Crystal record: In6N3P2As (P3m1)

In6N3P2As was derived from Ga6N3P2As (P3m1; itself made from GaN by substitution) by replacing Ga by In.

Method
r2SCAN: meta-GGA DFT (VASP), gave the structure
PBEsol: plane-wave DFT (VASP), relaxed for itself
MACE-MPA-0: machine-learned potential, relaxed for itself

Computing times, on virtual CPUs of a shared Intel Xeon server
Method | k-points | One run
r2SCAN (VASP) | 8×8×2 | 5 min on 2 CPUs
PBEsol (VASP) | 8×8×2 | 5.3 min on 1 CPU
TPSS (VASP) | 8×8×2 | 13 min on 2 CPUs
HSE06 (VASP) | 5×5×1 | 4.3 min on 12 CPUs
MACE-MPA-0 | n/a | under 1 s on 1 CPU
One run is the wall time to compute the 12-atom cell from scratch, at fixed geometry with those k-points, plus any analysis of its bands, orbitals and charges, which differs between methods.

The formation energy's elemental references include orthorhombic P.

Properties
Formation energy (eV/atom): r2SCAN gives −0.051, PBEsol gives 0.066, MACE-MPA-0 gives 0.053
Volume per atom (Å³): r2SCAN gives 20.71, PBEsol gives 20.45, MACE-MPA-0 gives 21.24
Bulk modulus (GPa): MACE-MPA-0 gives 75

It has no band gap in r2SCAN.

Stability
At 0 K, MACE-MPA-0 finds no imaginary vibration in a supercell of 48 atoms.

Structure
The crystal is trigonal (P3m1). Its primitive cell in fractional coordinates:
a, b, c = 3.865, 3.865, 19.211 Å; α, β, γ = 90°, 90°, 120°
N 0.6667 0.3333 0.6132
N 0.3333 0.6667 0.4733
N 0.6667 0.3333 0.9559
P 0.6667 0.3333 0.3051
P 0.3333 0.6667 0.1193
In 0.6667 0.3333 0.1734
In 0.3333 0.6667 0.3595
In 0.6667 0.3333 0.5004
In 0.3333 0.6667 0.6404
In 0.6667 0.3333 0.8435
In 0.3333 0.6667 0.9865
As 0.3333 0.6667 0.7795